Relaxed structures: InNaO

Biaxial strain was applied to InNaO in the (001) plane. Positive strain is tensile. Indices refer to the conventional cell of the ordered crystal (P4/mmm). The atoms and the rest of the lattice relaxed, so that the only stress is the imposed one.

InNaO (P4/mmm), -0.5% biaxial strain in the (001) plane, relaxed in PBEsol (VASP):
{"group": "P4/mmm", "cell": {"a": 3.33, "c": 4.451}, "sites": [["In", "1d", 0.5, 0.5, 0.5], ["Na", "1a", 0, 0, 0], ["O", "1c", 0.5, 0.5, 0]]}

InNaO (P4/mmm), +0.5% biaxial strain in the (001) plane, relaxed in PBEsol (VASP):
{"group": "P4/mmm", "cell": {"a": 3.363, "c": 4.442}, "sites": [["In", "1d", 0.5, 0.5, 0.5], ["Na", "1a", 0, 0, 0], ["O", "1c", 0.5, 0.5, 0]]}

InNaO (P4/mmm), +1% biaxial strain in the (001) plane, relaxed in PBEsol (VASP):
{"group": "P4/mmm", "cell": {"a": 3.38, "c": 4.437}, "sites": [["In", "1d", 0.5, 0.5, 0.5], ["Na", "1a", 0, 0, 0], ["O", "1c", 0.5, 0.5, 0]]}

InNaO (P4/mmm), +1% biaxial strain in the (001) plane, other dimensions held, relaxed in PBEsol (VASP):
{"group": "P4/mmm", "cell": {"a": 3.38, "c": 4.447}, "sites": [["In", "1d", 0.5, 0.5, 0.5], ["Na", "1a", 0, 0, 0], ["O", "1c", 0.5, 0.5, 0]]}
